Relaxed structures: Ta6Ni16Si7

In Ta6Ni16Si7, one Si atom in 7 (site 1 of 2) was replaced by Ge or Bi. All runs used one cell of 29 atoms, in which the atoms and the lattice relaxed.

Ta6Ni16Si7 (Fm-3m), relaxed in PBEsol (Quantum ESPRESSO):
{"group": "Fm-3m", "cell": {"a": 11.121}, "sites": [["Ni", "32f", 0.1167, 0.1167, 0.1167], ["Ni", "32f", 0.1675, 0.1675, 0.3325], ["Si", "4a", 0, 0, 0], ["Si", "24d", 0, 0.25, 0.25], ["Ta", "24e", 0, 0, 0.2968]]}

Ge substituting for Si (site 1 of 2) in Ta6Ni16Si7 (Fm-3m), 1 in 7, relaxed in PBEsol (Quantum ESPRESSO):
{"group": "Fm-3m", "cell": {"a": 11.15}, "sites": [["Ge", "4a", 0, 0, 0], ["Ni", "32f", 0.1184, 0.1184, 0.1184], ["Ni", "32f", 0.1671, 0.1671, 0.3329], ["Si", "24d", 0, 0.25, 0.25], ["Ta", "24e", 0, 0, 0.2975]]}

Bi substituting for Si (site 1 of 2) in Ta6Ni16Si7 (Fm-3m), 1 in 7, relaxed in PBEsol (Quantum ESPRESSO):
{"group": "Fm-3m", "cell": {"a": 11.271}, "sites": [["Bi", "4a", 0, 0, 0], ["Ni", "32f", 0.1245, 0.1245, 0.1245], ["Ni", "32f", 0.1648, 0.1648, 0.3352], ["Si", "24d", 0, 0.25, 0.25], ["Ta", "24e", 0, 0, 0.3004]]}
